Relaxed structures: RbKHgTe

In RbKHgTe, a fraction x of the Te atoms was replaced by Se. Every composition used one cell of 12 atoms with 3 of these sites, and the atoms and the lattice relaxed.

RbKHgTe (I-4m2), relaxed in r2SCAN (our DFT code):
{"group": "I-4m2", "cell": {"a": 5.987, "c": 8.469}, "sites": [["Hg", "2c", 0, 0.5, 0.25], ["K", "2b", 0, 0, 0.5], ["Rb", "2a", 0, 0, 0], ["Te", "2d", 0, 0.5, 0.75]]}

RbKHgTe (I-4m2), relaxed in PBEsol (our DFT code):
{"group": "I-4m2", "cell": {"a": 5.889, "c": 8.333}, "sites": [["Hg", "2c", 0, 0.5, 0.25], ["K", "2b", 0, 0, 0.5], ["Rb", "2a", 0, 0, 0], ["Te", "2d", 0, 0.5, 0.75]]}

RbKHgTe (started in I-4m2), relaxed in BEEF-vdW (VASP):
{"group": "Imm2", "cell": {"a": 6.154, "b": 6.157, "c": 8.707}, "sites": [["Hg", "2b", 0, 0.5, 0.2499], ["K", "2a", 0, 0, 0.5], ["Rb", "2a", 0, 0, 0], ["Te", "2b", 0, 0.5, 0.7501]]}

RbKHgTe (I-4m2), relaxed in PBEsol+D3(BJ) (SIESTA):
{"group": "I-4m2", "cell": {"a": 5.684, "c": 8.047}, "sites": [["Hg", "2d", 0, 0.5, 0.75], ["K", "2a", 0, 0, 0], ["Rb", "2b", 0, 0, 0.5], ["Te", "2c", 0, 0.5, 0.25]]}

Rb3K3Hg3Te2Se (Imm2), relaxed in PBEsol (our DFT code):
{"group": "Imm2", "cell": {"a": 5.772, "b": 17.414, "c": 8.267}, "sites": [["Hg", "2b", 0, 0.5, 0.7439], ["Hg", "4d", 0, 0.183, 0.7527], ["K", "2a", 0, 0, 0.5176], ["K", "4d", 0, 0.3403, 0.4889], ["Rb", "2a", 0, 0, 0.9812], ["Rb", "4d", 0, 0.3421, 0.0115], ["Se", "2b", 0, 0.5, 0.2535], ["Te", "4d", 0, 0.1672, 0.2488]]}

Rb3K3Hg3Te2Se (Imm2), relaxed in BEEF-vdW (VASP):
{"group": "Imm2", "cell": {"a": 6.062, "b": 18.189, "c": 8.612}, "sites": [["Hg", "2a", 0, 0, 0.2549], ["Hg", "4d", 0, 0.323, 0.2477], ["K", "2b", 0, 0.5, 0.4864], ["K", "4d", 0, 0.1609, 0.5081], ["Rb", "2b", 0, 0.5, 0.0169], ["Rb", "4d", 0, 0.1594, 0.9905], ["Se", "2a", 0, 0, 0.748], ["Te", "4d", 0, 0.3335, 0.7505]]}

Rb3K3Hg3Te2Se (Imm2), relaxed in PBEsol+D3(BJ) (SIESTA):
{"group": "Imm2", "cell": {"a": 5.591, "b": 16.829, "c": 7.973}, "sites": [["Hg", "2b", 0, 0.5, 0.7445], ["Hg", "4d", 0, 0.1811, 0.7527], ["K", "2a", 0, 0, 0.5184], ["K", "4d", 0, 0.34, 0.489], ["Rb", "2a", 0, 0, 0.9804], ["Rb", "4d", 0, 0.342, 0.0113], ["Se", "2b", 0, 0.5, 0.2535], ["Te", "4d", 0, 0.1666, 0.2486]]}

Rb3K3Hg3TeSe2 (Imm2), relaxed in PBEsol (our DFT code):
{"group": "Imm2", "cell": {"a": 5.714, "b": 17.164, "c": 8.144}, "sites": [["Hg", "2b", 0, 0.5, 0.2428], ["Hg", "4d", 0, 0.1536, 0.2542], ["K", "2a", 0, 0, 0.5186], ["K", "4d", 0, 0.3276, 0.4919], ["Rb", "2a", 0, 0, 0.9815], ["Rb", "4d", 0, 0.325, 0.0082], ["Se", "4d", 0, 0.1657, 0.7475], ["Te", "2b", 0, 0.5, 0.7536]]}

RbKHgSe (I-4m2), relaxed in r2SCAN (our DFT code):
{"group": "I-4m2", "cell": {"a": 5.736, "c": 8.115}, "sites": [["Hg", "2c", 0, 0.5, 0.25], ["K", "2b", 0, 0, 0.5], ["Rb", "2a", 0, 0, 0], ["Se", "2d", 0, 0.5, 0.75]]}

RbKHgSe (I-4m2), relaxed in PBEsol (our DFT code):
{"group": "I-4m2", "cell": {"a": 5.657, "c": 8.005}, "sites": [["Hg", "2c", 0, 0.5, 0.25], ["K", "2b", 0, 0, 0.5], ["Rb", "2a", 0, 0, 0], ["Se", "2d", 0, 0.5, 0.75]]}

RbKHgSe (I-4m2), relaxed in BEEF-vdW (VASP):
{"group": "I-4m2", "cell": {"a": 5.915, "c": 8.366}, "sites": [["Hg", "2c", 0, 0.5, 0.25], ["K", "2b", 0, 0, 0.5], ["Rb", "2a", 0, 0, 0], ["Se", "2d", 0, 0.5, 0.75]]}

RbKHgSe (started in I-4m2), relaxed in PBEsol+D3(BJ) (SIESTA):
{"group": "Imm2", "cell": {"a": 5.48, "b": 5.482, "c": 7.758}, "sites": [["Hg", "2b", 0, 0.5, 0.7499], ["K", "2a", 0, 0, 0.5001], ["Rb", "2a", 0, 0, 0], ["Se", "2b", 0, 0.5, 0.25]]}
